Relaxed structures: AlInGa4As6

Films of AlInGa4As6 with (010) faces were cut to different thicknesses. Each has the bulk's composition, and bare surfaces. Indices refer to the conventional cell of the ordered crystal (Cm). The in-plane lattice was held at the bulk's, and all atoms relaxed.

The (010) surface of AlInGa4As6 (Cm), 6.1 Å film, relaxed in PBEsol:
12
Lattice="7.0209 0 0 -2.3499 6.6156 0 0 0 17.2708" pbc="T T F"
As 3.553 2.448 6.242
As -1.194 5.8 6.416
Ga 3.329 0.144 6.992
Ga 5.649 3.43 6.992
As 0.062 2.312 8.635
In 2.554 3.153 8.635
As 2.513 5.783 8.635
Al -2.122 6.454 8.635
Ga 3.329 0.144 10.279
Ga 5.649 3.43 10.279
As -1.194 5.8 10.855
As 3.553 2.448 11.029

The (010) surface of AlInGa4As6 (Cm), 12.2 Å film, relaxed in PBEsol:
24
Lattice="7.0209 0 0 -2.3499 6.6156 0 0 0 23.3507" pbc="T T F"
As 3.516 2.477 6.194
As -1.231 5.826 6.429
Ga 3.255 0.219 7.062
Ga 5.553 3.477 7.078
In 2.422 3.243 8.488
Al -2.247 6.546 8.559
As -0.031 2.381 8.695
As 2.423 5.843 8.665
As -1.098 5.738 10.618
As 3.614 2.397 10.698
Ga -1.099 3.26 10.747
Ga 1.235 6.556 10.709
Ga 2.41 3.248 12.642
Ga -2.274 6.568 12.604
As 0.077 2.43 12.732
As 2.439 5.705 12.652
As 3.598 2.535 14.685
As -1.206 5.688 14.656
Al -1.072 3.238 14.792
In 1.247 6.551 14.863
Ga 6.728 0.169 16.273
Ga 2.08 3.527 16.289
As -0.056 2.518 16.922
As 2.341 5.785 17.156

The (010) surface of AlInGa4As6 (Cm), 18.2 Å film, relaxed in PBEsol:
36
Lattice="7.0209 0 0 -2.3499 6.6156 0 0 0 29.4306" pbc="T T F"
As 3.488 2.503 6.199
As -1.263 5.846 6.44
Ga 3.228 0.24 7.047
Ga 5.528 3.494 7.08
In 2.402 3.258 8.503
As 2.401 5.859 8.638
Al -2.269 6.561 8.578
As -0.053 2.397 8.695
As -1.126 5.758 10.646
As 3.591 2.413 10.716
Ga -1.124 3.278 10.741
Ga 1.207 6.574 10.668
As 2.429 5.709 12.585
As 0.065 2.441 12.718
Ga 2.392 3.264 12.671
Ga -2.297 6.58 12.651
As 3.551 2.563 14.715
Al -1.129 3.281 14.715
As -1.256 5.73 14.715
In 1.202 6.58 14.715
As 0.065 2.441 16.712
Ga 2.392 3.264 16.759
As 2.429 5.709 16.846
Ga -2.297 6.58 16.78
As 3.591 2.413 18.715
Ga -1.124 3.278 18.69
As -1.126 5.758 18.785
Ga 1.207 6.574 18.762
As -0.053 2.397 20.735
As 2.401 5.859 20.793
In 2.402 3.258 20.928
Al -2.269 6.561 20.853
Ga 3.228 0.24 22.384
Ga 5.528 3.494 22.35
As -1.263 5.846 22.99
As 3.488 2.503 23.232
